Relaxed structures from a DFT study of Sn on S's site in MoS2 (R3m)

They can include metastable forms and reference structures, such as a clean host or a free molecule. Learned potentials proposed many of the starting structures, and made any amorphous part.

A periodic cell (Mo16S31Sn, charge -2), relaxed in r2SCAN+rVV10:
48
Lattice="6.3508 -3.6667 -6.1949 0 7.3333 -6.1949 6.3508 3.6667 6.1949" pbc="T T T"
Sn 6.354 3.682 -8.268
S 4.77 0.93 -7.742
S 7.933 0.93 -7.743
S 3.196 3.664 -7.737
S 9.509 3.664 -7.737
S 1.595 6.409 -7.741
S 4.777 6.405 -7.736
S 7.927 6.406 -7.735
S 11.107 6.409 -7.741
Mo 6.352 1.794 -6.156
Mo 4.732 4.604 -6.149
Mo 7.974 4.604 -6.148
S 6.352 3.663 -4.672
S 6.352 -1.84 -4.648
S 4.739 0.902 -4.629
S 7.965 0.902 -4.629
S 3.154 3.643 -4.629
S 9.551 3.642 -4.629
S 1.589 6.415 -4.64
S 4.769 6.445 -4.622
S 7.934 6.444 -4.622
S 11.115 6.415 -4.638
S 3.184 1.834 -1.556
S 6.352 1.835 -1.56
S 9.519 1.834 -1.556
S 4.769 4.581 -1.56
S 7.934 4.581 -1.56
S 6.352 7.325 -1.551
Mo 3.182 0.012 0.003
Mo 6.351 0.022 0.003
Mo 9.521 0.012 0.004
Mo 1.599 2.746 -0.003
Mo 11.104 2.746 -0.003
Mo 4.773 2.755 -0.003
Mo 7.931 2.755 -0.003
Mo 3.191 5.485 0
Mo 6.352 5.491 0
Mo 9.512 5.485 0
Mo 4.77 8.239 0.004
Mo 7.934 8.238 0.004
Mo 6.352 10.994 0.002
S 3.187 1.84 1.559
S 6.352 1.846 1.563
S 9.517 1.841 1.56
S 4.771 4.577 1.557
S 7.933 4.577 1.557
S 6.353 7.325 1.562
S 6.351 5.5 4.642

A periodic cell (Mo16S31Sn), relaxed in r2SCAN+rVV10:
48
Lattice="6.3508 -3.6667 -6.1949 0 7.3333 -6.1949 6.3508 3.6667 6.1949" pbc="T T T"
Sn 6.368 3.732 -8.426
S 4.764 6.343 -7.75
S 7.944 6.351 -7.751
S 4.773 1.001 -7.725
S 7.92 1.01 -7.724
Mo 3.16 1.848 -6.169
Mo 9.543 1.852 -6.173
Mo 4.699 4.519 -6.162
Mo 8.007 4.532 -6.159
Mo 6.353 7.308 -6.227
Mo 6.341 1.864 -6.111
S 6.353 -1.812 -4.69
S 1.585 6.436 -4.668
S 4.761 6.413 -4.663
S 7.942 6.42 -4.659
S 11.121 6.436 -4.663
S 4.756 0.904 -4.611
S 7.944 0.908 -4.618
S 3.145 3.665 -4.599
S 6.352 3.693 -4.638
S 9.561 3.662 -4.6
S 3.182 1.844 -1.581
S 6.352 1.825 -1.571
S 9.52 1.844 -1.577
S 3.201 7.313 -1.558
S 9.505 7.306 -1.559
S 4.763 4.591 -1.547
S 7.939 4.59 -1.544
S 6.351 7.318 -1.55
Mo 3.177 0.004 -0.032
Mo 9.527 0.006 -0.027
Mo 4.767 2.743 -0.014
Mo 7.934 2.743 -0.011
Mo 1.594 2.773 -0.036
Mo 11.107 2.771 -0.031
Mo 6.351 5.492 0.011
Mo 4.78 8.242 0.007
Mo 7.926 8.24 0.005
S 3.168 1.831 1.527
S 6.349 1.804 1.528
S 9.532 1.832 1.533
S 4.77 4.56 1.564
S 7.929 4.56 1.566
S 6.353 7.326 1.569
S 4.764 2.74 4.628
S 7.938 2.738 4.626
S 6.349 5.521 4.613
Mo 6.352 3.678 6.156

A periodic cell (Mo16S31Sn, atomic moments summing to 1.6 μB), relaxed in r2SCAN+rVV10:
48
Lattice="6.3508 -3.6667 -6.1949 0 7.3333 -6.1949 6.3508 3.6667 6.1949" pbc="T T T"
Sn 6.366 3.73 -8.328
S 6.351 -1.827 -7.738
S 7.935 0.935 -7.738
S 1.592 6.406 -7.734
S 4.764 6.399 -7.744
S 11.115 6.41 -7.732
Mo 4.756 -0.916 -6.184
Mo 6.33 1.812 -6.182
Mo 4.705 4.563 -6.184
Mo 8.001 4.591 -6.196
S 6.357 3.671 -4.711
S 6.355 -1.845 -4.639
S 4.759 0.914 -4.621
S 7.938 0.923 -4.635
S 3.16 3.652 -4.616
S 9.539 3.654 -4.628
S 1.583 6.424 -4.633
S 4.771 6.412 -4.643
S 7.936 6.421 -4.641
S 11.13 6.427 -4.628
S 7.954 -0.912 -1.559
S 3.208 7.326 -1.559
S 9.502 7.313 -1.556
S 3.181 1.836 -1.548
S 6.352 1.838 -1.549
S 9.522 1.837 -1.544
S 4.77 4.581 -1.547
S 7.931 4.58 -1.542
S 11.099 4.592 -1.55
S 6.352 7.323 -1.536
Mo 0.004 -0.001 -0.004
Mo 3.18 0.004 0.008
Mo 6.358 -0.004 -0.008
Mo 9.531 0.009 0.014
Mo 4.767 2.749 0.009
Mo 7.935 2.749 0.013
Mo 1.597 2.752 0.005
Mo 3.187 5.506 0.001
Mo 6.35 5.493 0.018
Mo 9.515 5.499 0.012
Mo 4.779 8.241 0.022
Mo 7.93 8.237 0.022
S 3.181 1.835 1.563
S 6.349 1.82 1.556
S 9.522 1.838 1.57
S 4.756 4.578 1.567
S 7.938 4.577 1.573
S 6.351 7.32 1.578

A periodic cell (Mo16S31Sn, charge +2), relaxed in r2SCAN+rVV10:
48
Lattice="6.3508 -3.6667 -6.1949 0 7.3333 -6.1949 6.3508 3.6667 6.1949" pbc="T T T"
Sn 6.375 3.703 -8.708
S 4.811 1.016 -7.694
S 7.9 1.014 -7.693
S 3.254 3.657 -7.7
S 9.448 3.651 -7.697
S 4.818 6.333 -7.717
S 7.882 6.326 -7.714
Mo 6.351 7.289 -6.162
Mo 3.205 1.855 -6.14
Mo 6.356 1.852 -6.055
Mo 9.501 1.851 -6.136
Mo 4.801 4.566 -6.077
Mo 7.899 4.559 -6.072
S 6.35 -1.827 -4.717
S 1.592 6.424 -4.707
S 11.109 6.425 -4.702
S 4.764 0.872 -4.582
S 7.939 0.868 -4.58
S 3.164 3.689 -4.577
S 9.541 3.687 -4.574
S 4.731 6.427 -4.598
S 7.971 6.426 -4.598
S 6.349 3.664 -4.512
S 3.192 1.846 -1.581
S 9.511 1.845 -1.58
S 6.35 7.314 -1.557
S 6.352 1.807 -1.534
S 4.741 4.604 -1.523
S 7.964 4.606 -1.524
Mo 3.191 -0.001 -0.042
Mo 9.511 -0.002 -0.039
Mo 4.763 2.748 0.001
Mo 7.942 2.749 0.001
Mo 1.595 2.758 -0.038
Mo 11.107 2.76 -0.038
Mo 6.352 5.502 0.016
Mo 4.755 8.238 -0.011
Mo 7.947 8.237 -0.012
S 3.165 1.822 1.531
S 9.537 1.823 1.532
S 6.353 1.831 1.554
S 4.77 4.571 1.574
S 7.939 4.574 1.572
S 6.351 7.341 1.556
S 4.746 2.73 4.603
S 7.953 2.729 4.603
S 6.349 5.519 4.594
Mo 6.349 3.667 6.121

A periodic cell (Mo16S31Sn, charge -1, atomic moments summing to 0.8 μB), relaxed in r2SCAN+rVV10:
48
Lattice="6.3508 -3.6667 -6.1949 0 7.3333 -6.1949 6.3508 3.6667 6.1949" pbc="T T T"
Sn 6.355 3.675 -8.268
S 6.351 -1.827 -7.738
S 4.762 0.93 -7.741
S 7.941 0.931 -7.742
S 1.591 6.411 -7.734
S 4.761 6.412 -7.748
S 7.944 6.413 -7.748
S 11.112 6.411 -7.734
Mo 6.351 1.792 -6.158
Mo 4.709 4.59 -6.185
Mo 7.996 4.591 -6.182
S 6.352 3.673 -4.706
S 6.352 -1.837 -4.64
S 4.742 0.911 -4.625
S 7.962 0.911 -4.626
S 3.16 3.649 -4.627
S 9.545 3.648 -4.627
S 1.582 6.425 -4.633
S 4.769 6.429 -4.637
S 7.935 6.431 -4.636
S 11.122 6.424 -4.631
S 3.183 1.838 -1.552
S 6.352 1.837 -1.559
S 9.521 1.838 -1.551
S 4.774 4.579 -1.553
S 7.93 4.578 -1.552
S 3.194 7.326 -1.554
S 9.51 7.325 -1.554
S 6.352 7.325 -1.542
Mo 0.001 0.001 0
Mo 3.179 0.012 0.007
Mo 6.352 0.009 -0.009
Mo 9.524 0.012 0.008
Mo 1.6 2.751 0.004
Mo 4.771 2.75 0.004
Mo 7.932 2.75 0.005
Mo 11.103 2.751 0.005
Mo 3.195 5.492 0.003
Mo 6.352 5.49 0.009
Mo 9.509 5.492 0.004
Mo 4.775 8.242 0.017
Mo 7.929 8.242 0.017
S 3.183 1.838 1.562
S 6.351 1.829 1.561
S 9.52 1.838 1.563
S 4.769 4.574 1.565
S 7.934 4.574 1.565
S 6.352 7.323 1.571

A periodic cell (Mo16S31Sn, charge +1, atomic moments summing to 0.8 μB), relaxed in r2SCAN+rVV10:
48
Lattice="6.3508 -3.6667 -6.1949 0 7.3333 -6.1949 6.3508 3.6667 6.1949" pbc="T T T"
Sn 6.369 3.739 -8.576
S 4.784 1.003 -7.731
S 7.907 1.011 -7.729
S 3.203 3.647 -7.74
S 9.503 3.656 -7.738
S 4.797 6.333 -7.743
S 7.914 6.344 -7.743
Mo 3.185 1.85 -6.169
Mo 9.517 1.854 -6.173
Mo 6.353 7.303 -6.206
Mo 6.34 1.863 -6.109
Mo 4.748 4.538 -6.126
Mo 7.96 4.554 -6.123
S 6.354 -1.815 -4.718
S 1.592 6.43 -4.697
S 11.119 6.432 -4.691
S 4.765 0.89 -4.614
S 7.935 0.894 -4.622
S 3.154 3.676 -4.596
S 6.354 3.677 -4.589
S 9.552 3.674 -4.597
S 4.749 6.422 -4.64
S 7.955 6.43 -4.635
S 3.188 1.843 -1.595
S 6.352 1.817 -1.566
S 9.515 1.842 -1.59
S 4.751 4.6 -1.55
S 6.351 7.319 -1.565
S 7.951 4.598 -1.548
Mo 1.594 2.767 -0.054
Mo 3.186 0.001 -0.048
Mo 9.521 0.004 -0.041
Mo 4.765 2.748 -0.022
Mo 7.937 2.747 -0.018
Mo 11.108 2.766 -0.049
Mo 6.351 5.499 0
Mo 4.77 8.241 -0.011
Mo 7.938 8.237 -0.014
S 3.167 1.829 1.514
S 6.349 1.822 1.529
S 9.534 1.831 1.521
S 4.765 4.568 1.551
S 7.934 4.568 1.555
S 6.354 7.331 1.553
S 4.757 2.736 4.609
S 7.947 2.734 4.606
S 6.35 5.517 4.589
Mo 6.353 3.674 6.13

A periodic cell (Mo16S31Sn, charge +1, atomic moments summing to 2.5 μB), relaxed in r2SCAN+rVV10:
48
Lattice="6.3508 -3.6667 -6.1949 0 7.3333 -6.1949 6.3508 3.6667 6.1949" pbc="T T T"
Sn 6.352 3.674 -8.446
S 4.766 0.932 -7.751
S 7.936 0.932 -7.752
S 4.777 6.408 -7.75
S 7.926 6.408 -7.75
S 3.187 3.661 -7.748
S 9.517 3.662 -7.749
Mo 3.186 1.837 -6.192
Mo 6.352 1.81 -6.176
Mo 9.517 1.837 -6.194
Mo 4.748 4.595 -6.172
Mo 7.955 4.594 -6.173
Mo 6.351 7.322 -6.193
S 6.352 -1.851 -4.667
S 6.352 3.664 -4.676
S 1.573 6.428 -4.663
S 11.129 6.428 -4.662
S 4.763 0.906 -4.631
S 7.94 0.906 -4.633
S 3.174 3.666 -4.625
S 9.529 3.666 -4.627
S 4.757 6.424 -4.631
S 7.945 6.423 -4.631
S 3.185 1.838 -1.563
S 9.518 1.839 -1.561
S 4.763 4.588 -1.552
S 7.942 4.588 -1.55
S 6.352 7.325 -1.553
S 4.754 10.072 -1.564
S 7.948 10.071 -1.563
S 6.352 1.832 -1.549
Mo 3.182 0.006 -0.008
Mo 9.521 0.006 -0.007
Mo 1.595 2.748 -0.012
Mo 11.108 2.748 -0.01
Mo 4.764 2.752 0
Mo 7.939 2.752 0.001
Mo 6.351 5.499 0.003
Mo 4.766 8.241 0.001
Mo 7.937 8.24 0.002
S 6.351 1.833 1.549
S 3.176 1.836 1.55
S 9.526 1.836 1.552
S 4.757 4.584 1.554
S 7.945 4.584 1.556
S 6.351 7.327 1.558
S 6.35 5.507 4.625
Mo 6.351 3.666 6.16

A periodic cell (Mo16S31Sn, charge -2), relaxed in r2SCAN+rVV10:
48
Lattice="6.3508 -3.6667 -6.1949 0 7.3333 -6.1949 6.3508 3.6667 6.1949" pbc="T T T"
S 6.354 3.667 -7.697
Mo 3.177 1.825 -6.187
Mo 6.352 1.792 -6.223
Mo 4.733 4.605 -6.221
Mo 7.973 4.605 -6.219
S 6.353 -1.834 -4.662
S 1.594 6.412 -4.663
S 11.112 6.412 -4.662
S 4.771 0.92 -4.644
S 7.934 0.92 -4.644
S 3.19 3.668 -4.644
S 9.516 3.667 -4.643
S 4.77 6.414 -4.642
S 7.936 6.413 -4.641
Sn 6.35 3.662 -4.106
S 4.781 -0.898 -1.565
S 7.925 -0.899 -1.564
S 3.181 1.834 -1.577
S 6.353 1.825 -1.583
S 9.524 1.834 -1.576
S 1.607 4.579 -1.57
S 4.757 4.587 -1.579
S 7.949 4.586 -1.58
S 11.098 4.579 -1.571
S 3.184 7.31 -1.559
S 6.353 7.336 -1.577
S 9.521 7.31 -1.561
Mo 3.186 0.009 -0.015
Mo 6.353 0.016 0.013
Mo 9.52 0.008 -0.014
Mo 1.598 2.749 -0.016
Mo 11.108 2.749 -0.016
Mo 4.776 2.754 -0.03
Mo 7.93 2.754 -0.03
Mo 3.181 5.491 0.009
Mo 6.353 5.491 -0.033
Mo 4.768 8.24 -0.017
Mo 7.938 8.24 -0.019
S 3.189 1.838 1.538
S 9.516 1.839 1.538
S 6.353 1.851 1.545
S 4.779 4.577 1.538
S 7.928 4.578 1.537
S 6.353 7.319 1.536
S 4.758 2.746 4.632
S 7.947 2.746 4.631
S 6.353 5.5 4.63
Mo 6.353 3.663 6.176

A periodic cell (Mo16S31Sn), relaxed in r2SCAN+rVV10:
48
Lattice="6.3508 -3.6667 -6.1949 0 7.3333 -6.1949 6.3508 3.6667 6.1949" pbc="T T T"
S 6.353 3.687 -7.739
S 4.768 6.409 -7.739
S 7.937 6.408 -7.738
Mo 6.352 1.83 -6.289
Mo 4.762 -0.904 -6.2
Mo 4.715 4.542 -6.214
Mo 7.991 4.541 -6.214
Mo 3.18 7.331 -6.19
Mo 6.352 7.321 -6.176
Mo 9.524 7.331 -6.19
S 6.352 -1.82 -4.654
S 4.777 0.976 -4.678
S 7.928 0.978 -4.677
S 1.587 6.408 -4.652
S 11.119 6.408 -4.65
S 3.16 3.646 -4.637
S 9.546 3.646 -4.636
S 4.775 6.374 -4.641
S 7.93 6.373 -4.64
Sn 6.356 3.692 -4.021
S 1.593 -0.908 -1.556
S 11.112 -0.908 -1.556
S 0.002 1.84 -1.555
S 3.166 1.823 -1.556
S 6.353 1.831 -1.555
S 9.538 1.822 -1.556
S 1.6 4.573 -1.596
S 4.757 4.568 -1.578
S 7.949 4.569 -1.58
S 11.106 4.572 -1.598
S 3.191 7.325 -1.591
S 6.353 7.339 -1.586
S 9.515 7.326 -1.592
Mo 0.002 0.003 -0.002
Mo 4.767 2.75 -0.017
Mo 7.938 2.75 -0.018
Mo 1.592 2.763 -0.005
Mo 3.181 5.52 -0.024
Mo 6.353 5.502 -0.038
Mo 9.527 5.521 -0.026
Mo 4.773 8.243 -0.024
Mo 7.933 8.242 -0.025
S 3.182 1.844 1.55
S 6.353 1.843 1.549
S 9.523 1.844 1.55
S 4.77 4.594 1.526
S 7.937 4.594 1.524
S 6.353 7.326 1.529

A periodic cell (Mo16S31Sn, atomic moments summing to 1.7 μB), relaxed in r2SCAN+rVV10:
48
Lattice="6.3508 -3.6667 -6.1949 0 7.3333 -6.1949 6.3508 3.6667 6.1949" pbc="T T T"
S 6.353 3.669 -7.77
Mo 6.354 1.814 -6.274
Mo 3.198 1.842 -6.21
Mo 9.51 1.84 -6.209
Mo 4.771 4.592 -6.248
Mo 7.935 4.591 -6.249
Mo 0.001 7.331 -6.195
Mo 3.186 7.332 -6.195
Mo 6.352 7.32 -6.191
Mo 9.519 7.332 -6.195
S 4.787 0.953 -4.665
S 7.921 0.952 -4.664
S 3.214 3.663 -4.658
S 9.491 3.661 -4.657
S 6.352 -1.831 -4.649
S 1.593 6.408 -4.648
S 4.787 6.39 -4.646
S 7.917 6.389 -4.646
S 11.112 6.408 -4.647
Sn 6.354 3.649 -3.967
S 1.592 -0.914 -1.553
S 4.763 -0.906 -1.576
S 7.942 -0.906 -1.576
S 3.17 1.825 -1.56
S 6.352 1.824 -1.554
S 9.536 1.825 -1.56
S 1.6 4.564 -1.593
S 4.752 4.581 -1.565
S 7.953 4.581 -1.567
S 11.107 4.564 -1.594
S 3.178 7.329 -1.584
S 6.352 7.343 -1.57
S 9.528 7.331 -1.585
Mo 1.59 2.751 -0.007
Mo 4.766 2.751 -0.015
Mo 7.94 2.751 -0.016
Mo 11.116 2.752 -0.007
Mo 6.353 5.503 -0.025
Mo 4.758 8.245 -0.013
Mo 7.947 8.245 -0.014
S 3.183 1.839 1.549
S 6.353 1.836 1.546
S 9.523 1.84 1.548
S 4.764 4.593 1.532
S 7.944 4.593 1.531
S 6.353 7.328 1.537
S 4.761 2.752 4.643
S 6.353 5.495 4.638

A periodic cell (Mo16S31Sn, charge +2), relaxed in r2SCAN+rVV10:
48
Lattice="6.3508 -3.6667 -6.1949 0 7.3333 -6.1949 6.3508 3.6667 6.1949" pbc="T T T"
Mo 6.351 3.66 -12.363
S 6.354 3.662 -7.879
S 1.585 6.419 -7.73
S 11.118 6.417 -7.728
Mo 6.354 1.839 -6.345
Mo 4.824 4.57 -6.307
Mo 7.88 4.568 -6.303
Mo 4.773 -0.912 -6.188
Mo 7.932 -0.914 -6.186
Mo 3.229 1.865 -6.236
Mo 9.481 1.862 -6.232
Mo 1.61 4.578 -6.197
Mo 11.094 4.579 -6.193
Mo 3.186 7.319 -6.177
Mo 6.352 7.287 -6.212
Mo 9.518 7.319 -6.177
S 4.82 1.005 -4.698
S 7.887 1.004 -4.697
S 3.27 3.662 -4.681
S 9.436 3.658 -4.676
S 4.819 6.345 -4.668
S 7.885 6.346 -4.665
S 6.351 -1.828 -4.631
S 1.597 6.402 -4.628
S 11.106 6.404 -4.625
Sn 6.364 3.724 -3.744
S 4.739 -0.916 -1.596
S 7.964 -0.917 -1.595
S 1.589 4.538 -1.622
S 11.119 4.538 -1.625
S 3.171 7.349 -1.609
S 6.351 7.351 -1.553
S 9.534 7.351 -1.613
S 3.16 1.815 -1.541
S 6.352 1.824 -1.528
S 9.546 1.815 -1.542
S 4.742 4.581 -1.543
S 7.964 4.583 -1.544
Mo 4.756 2.747 0.004
Mo 7.95 2.747 0.002
Mo 6.353 5.514 -0.009
S 6.354 1.813 1.544
S 4.739 4.609 1.531
S 7.971 4.611 1.528
S 6.353 7.332 1.549
S 3.177 1.838 1.561
S 9.528 1.84 1.561
S 6.353 5.484 4.654

A periodic cell (Mo16S31Sn, charge +2, atomic moments summing to 1.6 μB), relaxed in r2SCAN+rVV10:
48
Lattice="6.3508 -3.6667 -6.1949 0 7.3333 -6.1949 6.3508 3.6667 6.1949" pbc="T T T"
Mo 6.352 3.665 -12.37
S 6.352 3.674 -7.778
Mo 6.355 1.846 -6.275
Mo 4.748 4.557 -6.251
Mo 7.958 4.553 -6.252
Mo 4.766 -0.914 -6.189
Mo 7.939 -0.915 -6.19
Mo 3.204 1.859 -6.242
Mo 9.503 1.858 -6.242
Mo 3.177 7.325 -6.186
Mo 6.352 7.298 -6.211
Mo 9.528 7.324 -6.184
S 4.783 0.981 -4.68
S 7.926 0.98 -4.68
S 9.515 3.649 -4.661
S 3.19 3.651 -4.661
S 4.794 6.365 -4.655
S 7.909 6.362 -4.656
S 6.353 -1.828 -4.634
S 1.591 6.405 -4.636
S 11.115 6.405 -4.635
Sn 6.354 3.735 -3.858
S 4.747 -0.92 -1.574
S 7.958 -0.921 -1.573
S 3.158 1.815 -1.554
S 6.353 1.832 -1.552
S 9.548 1.814 -1.552
S 1.572 4.559 -1.594
S 4.768 4.568 -1.57
S 7.938 4.568 -1.569
S 11.134 4.559 -1.593
S 3.188 7.352 -1.607
S 6.353 7.352 -1.575
S 9.519 7.353 -1.607
S 1.583 -0.907 -1.548
S 0.002 1.828 -1.541
Mo 4.76 2.744 -0.016
Mo 7.946 2.744 -0.015
Mo 6.352 5.508 -0.032
Mo 4.766 8.246 -0.014
Mo 7.94 8.246 -0.015
S 6.352 1.822 1.531
S 4.75 4.598 1.516
S 7.956 4.599 1.516
S 6.353 7.327 1.537
S 3.182 1.837 1.553
S 9.523 1.837 1.554
S 4.771 2.759 4.648

A periodic cell (Mo16S31Sn, charge +4), relaxed in r2SCAN+rVV10:
48
Lattice="6.3508 -3.6667 -6.1949 0 7.3333 -6.1949 6.3508 3.6667 6.1949" pbc="T T T"
Mo 6.354 3.661 -12.355
S 6.357 3.677 -7.814
Mo 3.227 1.857 -6.264
Mo 6.351 1.857 -6.281
Mo 9.474 1.858 -6.263
Mo 4.793 4.568 -6.265
Mo 7.922 4.574 -6.269
Mo 1.599 4.588 -6.186
Mo 11.11 4.589 -6.186
Mo 3.173 7.322 -6.179
Mo 6.353 7.275 -6.248
Mo 9.534 7.323 -6.179
S 4.787 0.98 -4.692
S 7.913 0.98 -4.692
S 3.227 3.646 -4.679
S 9.479 3.651 -4.68
S 4.811 6.366 -4.667
S 7.899 6.365 -4.67
S 6.353 -1.829 -4.63
S 1.595 6.411 -4.618
S 11.114 6.411 -4.617
Sn 6.322 3.714 -3.686
S 4.727 -0.928 -1.592
S 7.985 -0.924 -1.595
S 3.155 1.804 -1.558
S 6.352 1.835 -1.552
S 9.553 1.804 -1.558
S 1.554 4.554 -1.6
S 4.778 4.57 -1.558
S 7.923 4.568 -1.566
S 11.151 4.552 -1.601
S 3.184 7.386 -1.603
S 6.355 7.371 -1.551
S 9.528 7.387 -1.601
S 1.578 -0.909 -1.538
Mo 1.588 2.741 -0.006
Mo 4.754 2.737 -0.019
Mo 7.95 2.738 -0.021
Mo 11.118 2.742 -0.005
Mo 6.353 5.511 -0.022
S 6.353 1.801 1.513
S 4.732 4.599 1.507
S 7.971 4.597 1.507
S 6.354 7.325 1.55
S 3.176 1.838 1.552
S 9.528 1.84 1.551
S 4.781 2.758 4.656
S 6.354 5.479 4.655

A periodic cell (Mo16S31Sn, charge -1, atomic moments summing to 0.8 μB), relaxed in r2SCAN+rVV10:
48
Lattice="6.3508 -3.6667 -6.1949 0 7.3333 -6.1949 6.3508 3.6667 6.1949" pbc="T T T"
S 6.353 3.672 -7.692
Mo 6.352 1.794 -6.236
Mo 4.722 4.589 -6.202
Mo 7.984 4.588 -6.202
S 6.353 -1.83 -4.663
S 4.764 0.929 -4.654
S 7.942 0.929 -4.654
S 1.59 6.412 -4.66
S 11.115 6.412 -4.659
S 3.17 3.657 -4.638
S 9.535 3.657 -4.638
S 4.769 6.415 -4.639
S 7.936 6.414 -4.639
Sn 6.353 3.671 -4.104
S 4.774 -0.911 -1.556
S 7.932 -0.911 -1.556
S 3.176 1.83 -1.572
S 6.353 1.836 -1.578
S 9.529 1.829 -1.572
S 1.605 4.578 -1.576
S 4.764 4.576 -1.581
S 7.942 4.576 -1.582
S 11.101 4.577 -1.577
S 3.185 7.317 -1.567
S 6.352 7.337 -1.578
S 9.521 7.318 -1.568
Mo 3.183 0.006 -0.011
Mo 6.353 0.01 0.008
Mo 9.522 0.006 -0.01
Mo 1.598 2.752 -0.015
Mo 4.773 2.752 -0.027
Mo 7.933 2.752 -0.027
Mo 11.107 2.751 -0.016
Mo 3.185 5.5 -0.008
Mo 6.353 5.495 -0.032
Mo 9.523 5.5 -0.009
Mo 4.77 8.242 -0.02
Mo 7.935 8.242 -0.02
S 3.188 1.84 1.54
S 6.353 1.849 1.545
S 9.518 1.84 1.54
S 4.777 4.581 1.533
S 7.93 4.582 1.532
S 6.353 7.325 1.533
S 4.761 2.75 4.632
S 7.945 2.75 4.631
S 6.353 5.502 4.629
Mo 6.353 3.666 6.18

A periodic cell (Mo16S31Sn, charge +1, atomic moments summing to 0.8 μB), relaxed in r2SCAN+rVV10:
48
Lattice="6.3508 -3.6667 -6.1949 0 7.3333 -6.1949 6.3508 3.6667 6.1949" pbc="T T T"
Mo 6.352 3.667 -12.374
S 6.352 3.674 -7.816
S 6.352 -1.835 -7.737
Mo 6.36 1.846 -6.314
Mo 7.945 4.547 -6.272
Mo 4.759 4.555 -6.271
Mo 4.769 -0.907 -6.187
Mo 7.937 -0.908 -6.188
Mo 3.204 1.861 -6.226
Mo 9.504 1.858 -6.225
Mo 3.182 7.325 -6.185
Mo 6.351 7.302 -6.193
Mo 9.522 7.324 -6.182
S 4.802 1 -4.685
S 7.911 0.995 -4.682
S 3.209 3.657 -4.662
S 9.496 3.653 -4.66
S 7.906 6.345 -4.658
S 4.794 6.351 -4.657
S 6.353 -1.824 -4.636
S 1.593 6.405 -4.639
S 11.112 6.404 -4.637
Sn 6.352 3.703 -3.878
S 4.755 -0.912 -1.576
S 7.95 -0.915 -1.573
S 1.591 4.555 -1.608
S 4.746 4.575 -1.558
S 7.958 4.574 -1.56
S 11.118 4.557 -1.606
S 3.189 7.335 -1.608
S 6.353 7.343 -1.573
S 9.517 7.337 -1.609
S 1.586 -0.907 -1.546
S 11.117 -0.909 -1.544
S 3.16 1.821 -1.547
S 6.353 1.824 -1.538
S 9.546 1.82 -1.545
Mo 4.761 2.747 -0.005
Mo 7.945 2.747 -0.005
Mo 6.353 5.508 -0.025
Mo 4.761 8.243 -0.015
Mo 7.944 8.244 -0.016
S 6.353 1.826 1.547
S 4.754 4.601 1.528
S 7.955 4.602 1.527
S 6.353 7.329 1.537
S 3.181 1.839 1.558
S 9.525 1.84 1.559

A periodic cell (Mo16S31Sn, charge +1, atomic moments summing to 2.5 μB), relaxed in r2SCAN+rVV10:
48
Lattice="6.3508 -3.6667 -6.1949 0 7.3333 -6.1949 6.3508 3.6667 6.1949" pbc="T T T"
Mo 6.353 3.665 -12.384
S 6.353 3.669 -7.738
Mo 3.199 1.842 -6.225
Mo 6.353 1.818 -6.237
Mo 9.507 1.841 -6.225
Mo 4.753 4.591 -6.236
Mo 7.953 4.591 -6.236
Mo 6.353 7.31 -6.209
S 4.769 0.94 -4.659
S 7.936 0.94 -4.659
S 3.194 3.657 -4.659
S 9.512 3.658 -4.659
S 6.353 -1.834 -4.642
S 1.591 6.409 -4.643
S 4.781 6.398 -4.648
S 7.924 6.397 -4.648
S 11.115 6.41 -4.642
Sn 6.352 3.676 -3.955
S 4.753 -0.911 -1.578
S 7.953 -0.911 -1.578
S 3.166 1.822 -1.566
S 6.353 1.827 -1.561
S 9.54 1.822 -1.565
S 1.581 4.567 -1.584
S 4.77 4.576 -1.574
S 7.936 4.576 -1.574
S 11.126 4.567 -1.584
S 3.183 7.348 -1.587
S 9.524 7.348 -1.587
S 6.353 7.351 -1.572
Mo 3.179 -0.001 -0.001
Mo 9.527 -0.001 -0.001
Mo 1.591 2.747 -0.006
Mo 4.762 2.746 -0.022
Mo 7.943 2.746 -0.022
Mo 11.115 2.747 -0.006
Mo 6.353 5.504 -0.031
Mo 4.764 8.249 -0.012
Mo 7.941 8.248 -0.012
S 3.182 1.837 1.547
S 6.352 1.828 1.529
S 9.523 1.837 1.546
S 4.759 4.589 1.521
S 7.947 4.59 1.521
S 6.353 7.325 1.538
S 4.769 2.755 4.641
S 7.937 2.755 4.641
S 6.353 5.493 4.642

A periodic cell (Mo16S31Sn, charge +3, atomic moments summing to 0.8 μB), relaxed in r2SCAN+rVV10:
48
Lattice="6.3508 -3.6667 -6.1949 0 7.3333 -6.1949 6.3508 3.6667 6.1949" pbc="T T T"
Mo 6.352 3.661 -12.358
S 6.353 3.667 -7.843
S 11.124 6.423 -7.73
Mo 6.354 1.842 -6.311
Mo 3.229 1.861 -6.253
Mo 9.478 1.859 -6.252
Mo 4.801 4.573 -6.288
Mo 7.905 4.571 -6.291
Mo 4.77 -0.918 -6.191
Mo 7.935 -0.919 -6.191
Mo 1.602 4.582 -6.195
Mo 11.102 4.582 -6.194
Mo 3.18 7.322 -6.176
Mo 6.352 7.28 -6.228
Mo 9.524 7.322 -6.176
S 4.804 0.993 -4.693
S 7.902 0.991 -4.692
S 3.245 3.657 -4.684
S 9.459 3.654 -4.683
S 4.812 6.354 -4.667
S 7.891 6.352 -4.668
S 6.352 -1.831 -4.628
S 1.594 6.405 -4.624
S 11.11 6.405 -4.623
Sn 6.361 3.729 -3.721
S 4.731 -0.917 -1.596
S 7.973 -0.917 -1.597
S 1.572 4.542 -1.613
S 11.136 4.542 -1.614
S 3.179 7.366 -1.612
S 6.352 7.359 -1.555
S 9.527 7.369 -1.612
S 1.581 -0.909 -1.536
S 0.002 1.816 -1.538
S 3.158 1.812 -1.547
S 6.352 1.831 -1.535
S 9.548 1.811 -1.547
S 4.764 4.572 -1.55
S 7.941 4.573 -1.55
Mo 4.755 2.742 -0.004
Mo 7.95 2.742 -0.004
Mo 6.352 5.512 -0.016
S 6.353 1.806 1.532
S 4.733 4.606 1.52
S 7.973 4.607 1.519
S 6.353 7.329 1.547
S 3.175 1.837 1.559
S 9.53 1.838 1.559
